Relaxed structures: Co2AgAl3

In Co2AgAl3, every Co atom was replaced by Ni or Cu. Each began in the structure of Co2AgAl3, and the atoms and the lattice relaxed within its symmetry.

Co2AgAl3 (P4/mmm), relaxed in r2SCAN+rVV10 (our DFT code):
{"group": "P4/mmm", "cell": {"a": 2.805, "c": 9.769}, "sites": [["Ag", "1a", 0, 0, 0], ["Al", "1d", 0.5, 0.5, 0.5], ["Al", "2h", 0.5, 0.5, 0.2077], ["Co", "2g", 0, 0, 0.351]]}

Ni2AgAl3 (P4/mmm), relaxed in LDA (GPAW):
{"group": "P4/mmm", "cell": {"a": 2.845, "c": 9.436}, "sites": [["Ag", "1a", 0, 0, 0], ["Al", "1d", 0.5, 0.5, 0.5], ["Al", "2h", 0.5, 0.5, 0.2021], ["Ni", "2g", 0, 0, 0.3484]]}

Cu2AgAl3 (P4/mmm), relaxed in r2SCAN (our DFT code):
{"group": "P4/mmm", "cell": {"a": 2.81, "c": 10.804}, "sites": [["Ag", "1a", 0, 0, 0], ["Al", "1d", 0.5, 0.5, 0.5], ["Al", "2h", 0.5, 0.5, 0.1946], ["Cu", "2g", 0, 0, 0.3458]]}

Cu2AgAl3 (P4/mmm), relaxed in PBEsol (our DFT code):
{"group": "P4/mmm", "cell": {"a": 2.825, "c": 10.592}, "sites": [["Ag", "1a", 0, 0, 0], ["Al", "1d", 0.5, 0.5, 0.5], ["Al", "2h", 0.5, 0.5, 0.192], ["Cu", "2g", 0, 0, 0.3447]]}

Cu2AgAl3 (P4/mmm), relaxed in r2SCAN+rVV10 (our DFT code):
{"group": "P4/mmm", "cell": {"a": 2.804, "c": 10.747}, "sites": [["Ag", "1a", 0, 0, 0], ["Al", "1d", 0.5, 0.5, 0.5], ["Al", "2h", 0.5, 0.5, 0.1939], ["Cu", "2g", 0, 0, 0.3454]]}
